Relaxed structures: ScIn3S6

The Sc and In atoms of ScIn3S6 were arranged in different patterns on the sites that they share. All patterns used one cell of 20 atoms with 8 of these sites, and the atoms and the lattice relaxed.

ScIn3S6 (R3), relaxed in HSE06 (VASP):
{"group": "R3", "cell": {"a": 6.559, "c": 17.631}, "sites": [["In", "3a", 0, 0, 0.2963], ["In", "3a", 0, 0, 0.5033], ["In", "3a", 0, 0, 0.7934], ["S", "9b", 0.0337, 0.3602, 0.0678], ["S", "9b", 0.035, 0.6683, 0.5681], ["Sc", "3a", 0, 0, 0.9997]]}

ScIn3S6 (R3), relaxed in PBEsol (VASP):
{"group": "R3", "cell": {"a": 6.539, "c": 17.548}, "sites": [["In", "3a", 0, 0, 0.2064], ["In", "3a", 0, 0, 0.497], ["In", "3a", 0, 0, 0.7043], ["S", "9b", 0.0027, 0.704, 0.0983], ["S", "9b", 0.0086, 0.3074, 0.5991], ["Sc", "3a", 0, 0, 0.9995]]}

ScIn3S6 (R32), R32 order with 50% unlike pairs, relaxed in PBEsol (VASP):
{"group": "R32", "cell": {"a": 6.543, "c": 35.084}, "sites": [["In", "6c", 0, 0, 0.0508], ["In", "6c", 0, 0, 0.197], ["In", "6c", 0, 0, 0.4466], ["S", "9d", 0, 0.6911, 0], ["S", "9e", 0, 0.7043, 0.5], ["S", "18f", 0.0019, 0.2975, 0.7494], ["Sc", "6c", 0, 0, 0.3009]]}

ScIn3S6 (R32), R32 order with 50% unlike pairs, relaxed in r2SCAN (VASP):
{"group": "R32", "cell": {"a": 6.577, "c": 35.392}, "sites": [["In", "6c", 0, 0, 0.0505], ["In", "6c", 0, 0, 0.1975], ["In", "6c", 0, 0, 0.4473], ["S", "9d", 0, 0.6908, 0], ["S", "9e", 0, 0.7014, 0.5], ["S", "18f", 0.0017, 0.3005, 0.7496], ["Sc", "6c", 0, 0, 0.3003]]}

ScIn3S6 (R32), R32 order with 38% unlike pairs, relaxed in HSE06 (VASP):
{"group": "R32", "cell": {"a": 6.554, "c": 35.308}, "sites": [["In", "6c", 0, 0, 0.1975], ["In", "6c", 0, 0, 0.3007], ["In", "6c", 0, 0, 0.4471], ["S", "9d", 0, 0.2998, 0], ["S", "9e", 0, 0.2979, 0.5], ["S", "18f", 0.0076, 0.7004, 0.7501], ["Sc", "6c", 0, 0, 0.0498]]}

ScIn3S6 (R32), R32 order with 38% unlike pairs, relaxed in PBEsol (VASP):
{"group": "R32", "cell": {"a": 6.533, "c": 35.156}, "sites": [["In", "6c", 0, 0, 0.1977], ["In", "6c", 0, 0, 0.3008], ["In", "6c", 0, 0, 0.447], ["S", "9d", 0, 0.2987, 0], ["S", "9e", 0, 0.2968, 0.5], ["S", "18f", 0.0099, 0.7011, 0.7501], ["Sc", "6c", 0, 0, 0.0496]]}

ScIn3S6 (R32), R32 order with 38% unlike pairs, relaxed in r2SCAN (VASP):
{"group": "R32", "cell": {"a": 6.568, "c": 35.45}, "sites": [["In", "6c", 0, 0, 0.198], ["In", "6c", 0, 0, 0.3005], ["In", "6c", 0, 0, 0.4475], ["S", "9d", 0, 0.3009, 0], ["S", "9e", 0, 0.2992, 0.5], ["S", "18f", 0.0081, 0.6993, 0.7501], ["Sc", "6c", 0, 0, 0.0495]]}

ScIn3S6 (R-3), relaxed in PBEsol (VASP):
{"group": "R-3", "cell": {"a": 6.536, "c": 35.026}, "sites": [["In", "6c", 0, 0, 0.0718], ["In", "6c", 0, 0, 0.1785], ["In", "6c", 0, 0, 0.4267], ["S", "18f", 0.0025, 0.2977, 0.1248], ["S", "18f", 0.0104, 0.6986, 0.3745], ["Sc", "6c", 0, 0, 0.3277]]}
